Relaxed structures: WO3

The amount of Hf in WO3 was varied, by putting it in place of one W atom in cells of 36 and 24 atoms. In each cell the atoms and the lattice relaxed.

WO3 (P6/mmm), relaxed in r2SCAN (our DFT code):
{"group": "P6/mmm", "cell": {"a": 7.381, "c": 3.797}, "sites": [["O", "3g", 0, 0.5, 0.5], ["O", "6l", 0.2142, 0.4284, 0], ["W", "3f", 0, 0.5, 0]]}

WO3 (P6/mmm), relaxed in HSE06 (our DFT code):
{"group": "P6/mmm", "cell": {"a": 7.354, "c": 3.783}, "sites": [["O", "3g", 0, 0.5, 0.5], ["O", "6l", 0.2143, 0.4286, 0], ["W", "3f", 0, 0.5, 0]]}

Hf substituting for W in WO3 (P6/mmm), 11.1% Hf, spin-polarized, relaxed in r2SCAN (our DFT code):
{"group": "C2/m", "cell": {"a": 10.657, "b": 12.975, "c": 8.344, "beta": 106.54}, "sites": [["Hf", "2b", 0, 0.5, 0], ["O", "2c", 0, 0, 0.5], ["O", "4e", 0.25, 0.25, 0], ["O", "4g", 0, 0.2109, 0], ["O", "4i", 0.174, 0.5, 0.1789], ["O", "8j", 0.0627, 0.3865, 0.8713], ["O", "8j", 0.0849, 0.2487, 0.3327], ["O", "8j", 0.1043, 0.106, 0.7801], ["O", "8j", 0.1654, 0.2817, 0.6655], ["O", "8j", 0.2243, 0.1083, 0.542], ["W", "4f", 0.25, 0.25, 0.5], ["W", "4i", 0.1664, 0, 0.6701], ["W", "8j", 0.0831, 0.2516, 0.835]]}

Hf substituting for W in WO3 (P6/mmm), 11.1% Hf, spin-polarized, relaxed in PBEsol (our DFT code) (doubtful):
{"group": "C2/m", "cell": {"a": 10.657, "b": 12.974, "c": 8.348, "beta": 106.56}, "sites": [["Hf", "2b", 0, 0.5, 0], ["O", "2c", 0, 0, 0.5], ["O", "4e", 0.25, 0.25, 0], ["O", "4g", 0, 0.2101, 0], ["O", "4i", 0.1741, 0.5, 0.1782], ["O", "8j", 0.0625, 0.3859, 0.8724], ["O", "8j", 0.0846, 0.2485, 0.3327], ["O", "8j", 0.1055, 0.1063, 0.78], ["O", "8j", 0.1658, 0.2811, 0.6653], ["O", "8j", 0.2251, 0.108, 0.5426], ["W", "4f", 0.25, 0.25, 0.5], ["W", "4i", 0.1669, 0, 0.666], ["W", "8j", 0.0827, 0.2499, 0.8346]]}

Hf substituting for W in WO3 (P6/mmm), 11.1% Hf, spin-polarized, relaxed in SOGGA (VASP) (doubtful):
{"group": "C2/m", "cell": {"a": 10.663, "b": 12.975, "c": 8.355, "beta": 106.58}, "sites": [["Hf", "2b", 0, 0.5, 0], ["O", "2c", 0, 0, 0.5], ["O", "4e", 0.25, 0.25, 0], ["O", "4g", 0, 0.2099, 0], ["O", "4i", 0.1736, 0.5, 0.1774], ["O", "8j", 0.0621, 0.3864, 0.873], ["O", "8j", 0.0847, 0.2486, 0.3326], ["O", "8j", 0.1055, 0.1065, 0.7802], ["O", "8j", 0.1656, 0.2814, 0.6653], ["O", "8j", 0.2251, 0.1079, 0.5428], ["W", "4f", 0.25, 0.25, 0.5], ["W", "4i", 0.1669, 0, 0.6661], ["W", "8j", 0.0827, 0.25, 0.8346]]}

Hf substituting for W in WO3 (P6/mmm), 16.7% Hf, spin-polarized, relaxed in r2SCAN (our DFT code) (doubtful):
{"group": "Cmmm", "cell": {"a": 7.428, "b": 13.028, "c": 7.708}, "sites": [["Hf", "2b", 0, 0.5, 0], ["O", "4i", 0, 0.2188, 0], ["O", "4j", 0, 0.2159, 0.5], ["O", "4l", 0, 0.5, 0.2626], ["O", "8m", 0.25, 0.25, 0.2529], ["O", "8p", 0.1939, 0.3883, 0], ["O", "8q", 0.1782, 0.391, 0.5], ["W", "2c", 0, 0.5, 0.5], ["W", "4e", 0.25, 0.25, 0], ["W", "4f", 0.25, 0.25, 0.5]]}

Hf substituting for W in WO3 (P6/mmm), 16.7% Hf, spin-polarized, relaxed in PBEsol (our DFT code):
{"group": "Cmmm", "cell": {"a": 7.433, "b": 13.031, "c": 7.708}, "sites": [["Hf", "2b", 0, 0.5, 0], ["O", "4i", 0, 0.2188, 0], ["O", "4j", 0, 0.2161, 0.5], ["O", "4l", 0, 0.5, 0.2621], ["O", "8m", 0.25, 0.25, 0.2527], ["O", "8p", 0.1932, 0.3885, 0], ["O", "8q", 0.1774, 0.3908, 0.5], ["W", "2c", 0, 0.5, 0.5], ["W", "4e", 0.25, 0.25, 0], ["W", "4f", 0.25, 0.25, 0.5]]}

Hf substituting for W in WO3 (P6/mmm), 16.7% Hf, spin-polarized, relaxed in SOGGA (VASP) (doubtful):
{"group": "Cmmm", "cell": {"a": 7.441, "b": 13.021, "c": 7.707}, "sites": [["Hf", "2b", 0, 0.5, 0], ["O", "4i", 0, 0.2183, 0], ["O", "4j", 0, 0.2159, 0.5], ["O", "4l", 0, 0.5, 0.2613], ["O", "8m", 0.25, 0.25, 0.2525], ["O", "8p", 0.192, 0.3887, 0], ["O", "8q", 0.1774, 0.3909, 0.5], ["W", "2c", 0, 0.5, 0.5], ["W", "4e", 0.25, 0.25, 0], ["W", "4f", 0.25, 0.25, 0.5]]}
